Relaxed structures: Pd5InSb

In Pd5InSb, every Pd atom was replaced by Cu, Ag or Au. Each began in the structure of Pd5InSb, and the atoms and the lattice relaxed within its symmetry.

Pd5InSb (P4/mmm), relaxed in optB86b-vdW (VASP):
{"group": "P4/mmm", "cell": {"a": 4.064, "c": 7.342}, "sites": [["In", "1c", 0.5, 0.5, 0], ["Pd", "1a", 0, 0, 0], ["Pd", "4i", 0, 0.5, 0.2683], ["Sb", "1b", 0, 0, 0.5]]}

Pd5InSb (P4/mmm), relaxed in r2SCAN+rVV10 (our DFT code):
{"group": "P4/mmm", "cell": {"a": 4.05, "c": 7.278}, "sites": [["In", "1c", 0.5, 0.5, 0], ["Pd", "1a", 0, 0, 0], ["Pd", "4i", 0, 0.5, 0.2688], ["Sb", "1b", 0, 0, 0.5]]}

Pd5InSb (P4/mmm), relaxed in HSE06 (our DFT code):
{"group": "P4/mmm", "cell": {"a": 4.077, "c": 7.252}, "sites": [["In", "1c", 0.5, 0.5, 0], ["Pd", "1a", 0, 0, 0], ["Pd", "4i", 0, 0.5, 0.2728], ["Sb", "1b", 0, 0, 0.5]]}

Pd5InSb (P4/mmm), relaxed in WC (SIESTA):
{"group": "P4/mmm", "cell": {"a": 4.046, "c": 7.366}, "sites": [["In", "1c", 0.5, 0.5, 0], ["Pd", "1a", 0, 0, 0], ["Pd", "4i", 0, 0.5, 0.2653], ["Sb", "1b", 0, 0, 0.5]]}

Cu5InSb (P4/mmm), relaxed in PBEsol (our DFT code):
{"group": "P4/mmm", "cell": {"a": 3.732, "c": 7.626}, "sites": [["Cu", "1a", 0, 0, 0], ["Cu", "4i", 0, 0.5, 0.2531], ["In", "1c", 0.5, 0.5, 0], ["Sb", "1b", 0, 0, 0.5]]}

Cu5InSb (P4/mmm), relaxed in BEEF-vdW (VASP):
{"group": "P4/mmm", "cell": {"a": 3.861, "c": 7.77}, "sites": [["Cu", "1a", 0, 0, 0], ["Cu", "4i", 0, 0.5, 0.2541], ["In", "1c", 0.5, 0.5, 0], ["Sb", "1b", 0, 0, 0.5]]}

Cu5InSb (P4/mmm), relaxed in r2SCAN+rVV10 (our DFT code):
{"group": "P4/mmm", "cell": {"a": 3.742, "c": 7.616}, "sites": [["Cu", "1a", 0, 0, 0], ["Cu", "4i", 0, 0.5, 0.2535], ["In", "1c", 0.5, 0.5, 0], ["Sb", "1b", 0, 0, 0.5]]}

Cu5InSb (P4/mmm), relaxed in HSE06 (our DFT code):
{"group": "P4/mmm", "cell": {"a": 3.766, "c": 7.841}, "sites": [["Cu", "1a", 0, 0, 0], ["Cu", "4i", 0, 0.5, 0.255], ["In", "1c", 0.5, 0.5, 0], ["Sb", "1b", 0, 0, 0.5]]}

Cu5InSb (P4/mmm), relaxed in WC (SIESTA):
{"group": "P4/mmm", "cell": {"a": 3.74, "c": 7.75}, "sites": [["Cu", "1a", 0, 0, 0], ["Cu", "4i", 0, 0.5, 0.2512], ["In", "1c", 0.5, 0.5, 0], ["Sb", "1b", 0, 0, 0.5]]}

Ag5InSb (P4/mmm), relaxed in PBEsol (our DFT code):
{"group": "P4/mmm", "cell": {"a": 4.223, "c": 7.738}, "sites": [["Ag", "1a", 0, 0, 0], ["Ag", "4i", 0, 0.5, 0.2574], ["In", "1c", 0.5, 0.5, 0], ["Sb", "1b", 0, 0, 0.5]]}

Ag5InSb (P4/mmm), relaxed in BEEF-vdW (VASP):
{"group": "P4/mmm", "cell": {"a": 4.396, "c": 7.938}, "sites": [["Ag", "1a", 0, 0, 0], ["Ag", "4i", 0, 0.5, 0.2594], ["In", "1c", 0.5, 0.5, 0], ["Sb", "1b", 0, 0, 0.5]]}

Ag5InSb (P4/mmm), relaxed in r2SCAN+rVV10 (our DFT code):
{"group": "P4/mmm", "cell": {"a": 4.251, "c": 7.76}, "sites": [["Ag", "1a", 0, 0, 0], ["Ag", "4i", 0, 0.5, 0.2573], ["In", "1c", 0.5, 0.5, 0], ["Sb", "1b", 0, 0, 0.5]]}

Ag5InSb (P4/mmm), relaxed in WC (SIESTA):
{"group": "P4/mmm", "cell": {"a": 4.239, "c": 7.826}, "sites": [["Ag", "1a", 0, 0, 0], ["Ag", "4i", 0, 0.5, 0.256], ["In", "1c", 0.5, 0.5, 0], ["Sb", "1b", 0, 0, 0.5]]}

Au5InSb (P4/mmm), relaxed in PBEsol (our DFT code):
{"group": "P4/mmm", "cell": {"a": 4.089, "c": 8.278}, "sites": [["Au", "1a", 0, 0, 0], ["Au", "4i", 0, 0.5, 0.2571], ["In", "1c", 0.5, 0.5, 0], ["Sb", "1b", 0, 0, 0.5]]}

Au5InSb (P4/mmm), relaxed in optB86b-vdW (VASP):
{"group": "P4/mmm", "cell": {"a": 4.134, "c": 8.347}, "sites": [["Au", "1a", 0, 0, 0], ["Au", "4i", 0, 0.5, 0.2573], ["In", "1c", 0.5, 0.5, 0], ["Sb", "1b", 0, 0, 0.5]]}

Au5InSb (P4/mmm), relaxed in BEEF-vdW (VASP):
{"group": "P4/mmm", "cell": {"a": 4.274, "c": 8.326}, "sites": [["Au", "1a", 0, 0, 0], ["Au", "4i", 0, 0.5, 0.2589], ["In", "1c", 0.5, 0.5, 0], ["Sb", "1b", 0, 0, 0.5]]}

Au5InSb (P4/mmm), relaxed in r2SCAN+rVV10 (our DFT code):
{"group": "P4/mmm", "cell": {"a": 4.114, "c": 8.241}, "sites": [["Au", "1a", 0, 0, 0], ["Au", "4i", 0, 0.5, 0.2575], ["In", "1c", 0.5, 0.5, 0], ["Sb", "1b", 0, 0, 0.5]]}

Au5InSb (P4/mmm), relaxed in HSE06 (our DFT code):
{"group": "P4/mmm", "cell": {"a": 4.168, "c": 8.181}, "sites": [["Au", "1a", 0, 0, 0], ["Au", "4i", 0, 0.5, 0.258], ["In", "1c", 0.5, 0.5, 0], ["Sb", "1b", 0, 0, 0.5]]}

Au5InSb (P4/mmm), relaxed in WC (SIESTA):
{"group": "P4/mmm", "cell": {"a": 4.113, "c": 8.375}, "sites": [["Au", "1a", 0, 0, 0], ["Au", "4i", 0, 0.5, 0.2543], ["In", "1c", 0.5, 0.5, 0], ["Sb", "1b", 0, 0, 0.5]]}

Au5InSb (P4/mmm), held on the lattice of Pd5InSb, relaxed in r2SCAN (our DFT code):
{"group": "P4/mmm", "cell": {"a": 4.07, "c": 7.303}, "sites": [["Au", "1a", 0, 0, 0], ["Au", "4i", 0, 0.5, 0.2636], ["In", "1c", 0.5, 0.5, 0], ["Sb", "1b", 0, 0, 0.5]]}

Au5InSb (P4/mmm), held on the lattice of Pd5InSb, relaxed in PBEsol (our DFT code):
{"group": "P4/mmm", "cell": {"a": 4.036, "c": 7.268}, "sites": [["Au", "1a", 0, 0, 0], ["Au", "4i", 0, 0.5, 0.2636], ["In", "1c", 0.5, 0.5, 0], ["Sb", "1b", 0, 0, 0.5]]}

Au5InSb (P4/mmm), held on the lattice of Pd5InSb, relaxed in BEEF-vdW (VASP):
{"group": "P4/mmm", "cell": {"a": 4.146, "c": 7.407}, "sites": [["Au", "1a", 0, 0, 0], ["Au", "4i", 0, 0.5, 0.2644], ["In", "1c", 0.5, 0.5, 0], ["Sb", "1b", 0, 0, 0.5]]}

Au5InSb (P4/mmm), held on the lattice of Pd5InSb, relaxed in r2SCAN+rVV10 (our DFT code):
{"group": "P4/mmm", "cell": {"a": 4.05, "c": 7.278}, "sites": [["Au", "1a", 0, 0, 0], ["Au", "4i", 0, 0.5, 0.2638], ["In", "1c", 0.5, 0.5, 0], ["Sb", "1b", 0, 0, 0.5]]}

Au5InSb (P4/mmm), held on the lattice of Pd5InSb, relaxed in HSE06 (our DFT code):
{"group": "P4/mmm", "cell": {"a": 4.077, "c": 7.253}, "sites": [["Au", "1a", 0, 0, 0], ["Au", "4i", 0, 0.5, 0.2646], ["In", "1c", 0.5, 0.5, 0], ["Sb", "1b", 0, 0, 0.5]]}

Au5InSb (P4/mmm), held on the lattice of Pd5InSb, relaxed in WC (SIESTA):
{"group": "P4/mmm", "cell": {"a": 4.045, "c": 7.37}, "sites": [["Au", "1a", 0, 0, 0], ["Au", "4i", 0, 0.5, 0.2625], ["In", "1c", 0.5, 0.5, 0], ["Sb", "1b", 0, 0, 0.5]]}
